Relaxed structures: NaNO3

The amount of Ge in NaNO3 was varied, by putting it in place of one N atom in cells of 40 and 20 atoms. In each cell the atoms and the lattice relaxed.

NaNO3 (R-3c), relaxed in PBE+D3(BJ) (CP2K):
{"group": "R-3c", "cell": {"a": 5.152, "c": 16.722}, "sites": [["N", "6a", 0, 0, 0.25], ["Na", "6b", 0, 0, 0], ["O", "18e", 0, 0.2471, 0.75]]}

Ge substituting for N in NaNO3 (R-3c), 12.5% Ge, spin-polarized, relaxed in PBEsol (Quantum ESPRESSO):
{"group": "R32", "cell": {"a": 10.358, "c": 16.757}, "sites": [["Ge", "3a", 0, 0, 0], ["N", "3b", 0, 0, 0.5], ["N", "9d", 0, 0.5161, 0], ["N", "9e", 0, 0.5071, 0.5], ["Na", "6c", 0, 0, 0.2476], ["Na", "18f", 0.0092, 0.4942, 0.2489], ["O", "9d", 0, 0.1637, 0], ["O", "9d", 0, 0.6375, 0], ["O", "9e", 0, 0.3861, 0.5], ["O", "9e", 0, 0.8786, 0.5], ["O", "18f", 0.0378, 0.8259, 0.8314], ["O", "18f", 0.0619, 0.2118, 0.3354]]}

Ge substituting for N in NaNO3 (R-3c), 12.5% Ge, spin-polarized, relaxed in r2SCAN (VASP):
{"group": "R32", "cell": {"a": 10.25, "c": 16.441}, "sites": [["Ge", "3a", 0, 0, 0], ["N", "3b", 0, 0, 0.5], ["N", "9d", 0, 0.5165, 0], ["N", "9e", 0, 0.5068, 0.5], ["Na", "6c", 0, 0, 0.2469], ["Na", "18f", 0.0126, 0.4962, 0.2489], ["O", "9d", 0, 0.1666, 0], ["O", "9d", 0, 0.6394, 0], ["O", "9e", 0, 0.3844, 0.5], ["O", "9e", 0, 0.8773, 0.5], ["O", "18f", 0.0365, 0.8261, 0.8331], ["O", "18f", 0.0608, 0.2103, 0.335]]}

Ge substituting for N in NaNO3 (R-3c), 25% Ge, spin-polarized, relaxed in PBEsol (Quantum ESPRESSO):
{"group": "R32", "cell": {"a": 5.181, "c": 33.681}, "sites": [["Ge", "3a", 0, 0, 0], ["N", "3b", 0, 0, 0.5], ["N", "6c", 0, 0, 0.2484], ["Na", "6c", 0, 0, 0.1268], ["Na", "6c", 0, 0, 0.3801], ["O", "9d", 0, 0.329, 0], ["O", "9e", 0, 0.2427, 0.5], ["O", "18f", 0.0176, 0.7665, 0.7517]]}

Ge substituting for N in NaNO3 (R-3c), 25% Ge, spin-polarized, relaxed in r2SCAN (VASP):
{"group": "R32", "cell": {"a": 5.139, "c": 33.04}, "sites": [["Ge", "3b", 0, 0, 0.5], ["N", "3a", 0, 0, 0], ["N", "6c", 0, 0, 0.2519], ["Na", "6c", 0, 0, 0.1193], ["Na", "6c", 0, 0, 0.3731], ["O", "9d", 0, 0.245, 0], ["O", "9e", 0, 0.3345, 0.5], ["O", "18f", 0.0188, 0.7649, 0.2519]]}

Ge substituting for N in NaNO3 (R-3c), 25% Ge, spin-polarized, relaxed in PBE+D3(BJ) (CP2K):
{"group": "R32", "cell": {"a": 5.228, "c": 33.896}, "sites": [["Ge", "3b", 0, 0, 0.5], ["N", "3a", 0, 0, 0], ["N", "6c", 0, 0, 0.2518], ["Na", "6c", 0, 0, 0.1199], ["Na", "6c", 0, 0, 0.3732], ["O", "9d", 0, 0.2436, 0], ["O", "9e", 0, 0.3281, 0.5], ["O", "18f", 0.0164, 0.7649, 0.2518]]}
